Orthorhombic HfZr2VO8 from first principles

HfZr2VO8 was modelled from HfZr2TiO8 (Amm2; itself made from ZrO2 by substitution) by replacing Ti by V.

Method
VASP relaxed the cell in PBEsol, with PBE PAW potentials (O, V_sv, Zr_sv, Hf_pv), a 520 eV cutoff, Gaussian smearing of 0.1 eV. A copy was also relaxed with the machine-learned potential CHGNet 0.3.0.

Computing times, on virtual CPUs of a shared server
Method | k-points | One run
PBEsol (VASP) | 9×6×6 | 2.3 min on 12 CPUs
CHGNet 0.3.0 | n/a | 1.1 s on 1 CPU
One run is the wall time to compute the 12-atom cell from scratch, at fixed geometry with those k-points, plus any analysis of its bands, orbitals and charges, which differs between methods.

A machine-learned potential finds that this structure, once disturbed, distorts and gains at least 38 meV per atom. PBEsol often misses the gap of magnetic compounds like this one. The spins were started parallel, and another order may lie lower.

Properties
Formation energy (eV/atom): PBEsol gives −3.188
Spin moment per atom (μB): PBEsol gives 0.08
Volume per atom (Å³): PBEsol gives 10.57, CHGNet 0.3.0 gives 11.33

It has no band gap in PBEsol, and the states at the Fermi level are mainly V d.

Stability
At 0 K, CHGNet 0.3.0 finds it unstable, with imaginary vibration at the zone centre (down to 197i cm⁻¹).

Structure
data_HfZr2VO8
_symmetry_space_group_name_H-M 'Amm2'
_symmetry_Int_Tables_number 38
_cell_length_a 3.501
_cell_length_b 7.057
_cell_length_c 10.269
_cell_angle_alpha 90
_cell_angle_beta 90
_cell_angle_gamma 90
loop_
_atom_site_label
_atom_site_fract_x
_atom_site_fract_y
_atom_site_fract_z
O1 0 0 0.1014
O2 0 0 0.8518
O3 0.5 0.2386 0.4065
O4 0.5 0.2537 0.1488
O5 0 0 0.5846
O6 0 0 0.3511
V1 0.5 0 0.4985
Zr1 0 0.2458 0.2508
Hf1 0.5 0 0.0005